Relaxed structures: Co3O4

In Co3O4, every Co atom was replaced by Fe or Rh. Each began in the structure of Co3O4, and the atoms and the lattice relaxed within its symmetry.

Fe3O4 (F-43m), spin-polarized, relaxed in PBEsol:
{"group": "F-43m", "cell": {"a": 8.321}, "sites": [["Fe", "4a", 0, 0, 0], ["Fe", "4c", 0.25, 0.25, 0.25], ["Fe", "16e", 0.1248, 0.1248, 0.6248], ["O", "16e", 0.1201, 0.1201, 0.3799], ["O", "16e", 0.1309, 0.1309, 0.8691]]}

Rh3O4 (Fd-3m), spin-polarized, unstable to distortion according to a learned potential, relaxed in PBEsol:
{"group": "Fd-3m", "origin": 2, "cell": {"a": 8.605}, "sites": [["O", "32e", 0.0147, 0.0147, 0.2353], ["Rh", "8b", 0.125, 0.125, 0.625], ["Rh", "16c", 0, 0, 0]]}

Rh3O4 (Fd-3m), held on the lattice of Co3O4, relaxed in PBEsol:
{"group": "Fd-3m", "origin": 2, "cell": {"a": 7.975}, "sites": [["O", "32e", 0.0108, 0.0108, 0.2392], ["Rh", "8b", 0.125, 0.125, 0.625], ["Rh", "16c", 0, 0, 0]]}
